Relaxed structures: NaAuTe

In NaAuTe, every Na atom was replaced by Li or K. Each began in the structure of NaAuTe, and the atoms and the lattice relaxed within its symmetry.

NaAuTe (F-43m), relaxed in PBEsol (Quantum ESPRESSO):
{"group": "F-43m", "cell": {"a": 6.645}, "sites": [["Au", "4c", 0.25, 0.25, 0.25], ["Na", "4a", 0, 0, 0], ["Te", "4b", 0, 0, 0.5]]}

NaAuTe (F-43m), relaxed in LDA (VASP):
{"group": "F-43m", "cell": {"a": 6.559}, "sites": [["Au", "4c", 0.25, 0.25, 0.25], ["Na", "4a", 0, 0, 0], ["Te", "4b", 0, 0, 0.5]]}

NaAuTe (F-43m), relaxed in r2SCAN (VASP):
{"group": "F-43m", "cell": {"a": 6.678}, "sites": [["Au", "4c", 0.25, 0.25, 0.25], ["Na", "4a", 0, 0, 0], ["Te", "4b", 0, 0, 0.5]]}

NaAuTe (F-43m), relaxed in mBEEF (VASP):
{"group": "F-43m", "cell": {"a": 6.602}, "sites": [["Au", "4c", 0.25, 0.25, 0.25], ["Na", "4a", 0, 0, 0], ["Te", "4b", 0, 0, 0.5]]}

NaAuTe (F-43m), relaxed in HSE06 (VASP):
{"group": "F-43m", "cell": {"a": 6.689}, "sites": [["Au", "4c", 0.25, 0.25, 0.25], ["Na", "4a", 0, 0, 0], ["Te", "4b", 0, 0, 0.5]]}

NaAuTe (F-43m), relaxed in HSEsol (VASP):
{"group": "F-43m", "cell": {"a": 6.612}, "sites": [["Au", "4c", 0.25, 0.25, 0.25], ["Na", "4a", 0, 0, 0], ["Te", "4b", 0, 0, 0.5]]}

NaAuTe (F-43m), relaxed in optB88-vdW (SIESTA):
{"group": "F-43m", "cell": {"a": 6.805}, "sites": [["Au", "4c", 0.25, 0.25, 0.25], ["Na", "4a", 0, 0, 0], ["Te", "4b", 0, 0, 0.5]]}

LiAuTe (F-43m), relaxed in LDA (VASP):
{"group": "F-43m", "cell": {"a": 6.335}, "sites": [["Au", "4c", 0.25, 0.25, 0.25], ["Li", "4a", 0, 0, 0], ["Te", "4b", 0, 0, 0.5]]}

LiAuTe (F-43m), relaxed in r2SCAN (VASP):
{"group": "F-43m", "cell": {"a": 6.44}, "sites": [["Au", "4c", 0.25, 0.25, 0.25], ["Li", "4a", 0, 0, 0], ["Te", "4b", 0, 0, 0.5]]}

LiAuTe (F-43m), relaxed in mBEEF (VASP):
{"group": "F-43m", "cell": {"a": 6.34}, "sites": [["Au", "4c", 0.25, 0.25, 0.25], ["Li", "4a", 0, 0, 0], ["Te", "4b", 0, 0, 0.5]]}

LiAuTe (F-43m), relaxed in HSE06 (VASP):
{"group": "F-43m", "cell": {"a": 6.43}, "sites": [["Au", "4c", 0.25, 0.25, 0.25], ["Li", "4a", 0, 0, 0], ["Te", "4b", 0, 0, 0.5]]}

LiAuTe (F-43m), relaxed in HSEsol (VASP):
{"group": "F-43m", "cell": {"a": 6.366}, "sites": [["Au", "4c", 0.25, 0.25, 0.25], ["Li", "4a", 0, 0, 0], ["Te", "4b", 0, 0, 0.5]]}

LiAuTe (F-43m), relaxed in optB88-vdW (SIESTA):
{"group": "F-43m", "cell": {"a": 6.589}, "sites": [["Au", "4c", 0.25, 0.25, 0.25], ["Li", "4a", 0, 0, 0], ["Te", "4b", 0, 0, 0.5]]}

KAuTe (F-43m), unstable to distortion according to a learned potential, relaxed in LDA (VASP):
{"group": "F-43m", "cell": {"a": 6.892}, "sites": [["Au", "4c", 0.25, 0.25, 0.25], ["K", "4a", 0, 0, 0], ["Te", "4b", 0, 0, 0.5]]}

KAuTe (F-43m), unstable to distortion according to a learned potential, relaxed in r2SCAN (VASP):
{"group": "F-43m", "cell": {"a": 7.078}, "sites": [["Au", "4c", 0.25, 0.25, 0.25], ["K", "4a", 0, 0, 0], ["Te", "4b", 0, 0, 0.5]]}

KAuTe (F-43m), unstable to distortion according to a learned potential, relaxed in mBEEF (VASP):
{"group": "F-43m", "cell": {"a": 7.098}, "sites": [["Au", "4c", 0.25, 0.25, 0.25], ["K", "4a", 0, 0, 0], ["Te", "4b", 0, 0, 0.5]]}

KAuTe (F-43m), unstable to distortion according to a learned potential, relaxed in HSE06 (VASP):
{"group": "F-43m", "cell": {"a": 7.087}, "sites": [["Au", "4c", 0.25, 0.25, 0.25], ["K", "4a", 0, 0, 0], ["Te", "4b", 0, 0, 0.5]]}

KAuTe (F-43m), unstable to distortion according to a learned potential, relaxed in HSEsol (VASP):
{"group": "F-43m", "cell": {"a": 6.975}, "sites": [["Au", "4c", 0.25, 0.25, 0.25], ["K", "4a", 0, 0, 0], ["Te", "4b", 0, 0, 0.5]]}

KAuTe (F-43m), unstable to distortion according to a learned potential, relaxed in optB88-vdW (SIESTA):
{"group": "F-43m", "cell": {"a": 7.164}, "sites": [["Au", "4c", 0.25, 0.25, 0.25], ["K", "4a", 0, 0, 0], ["Te", "4b", 0, 0, 0.5]]}
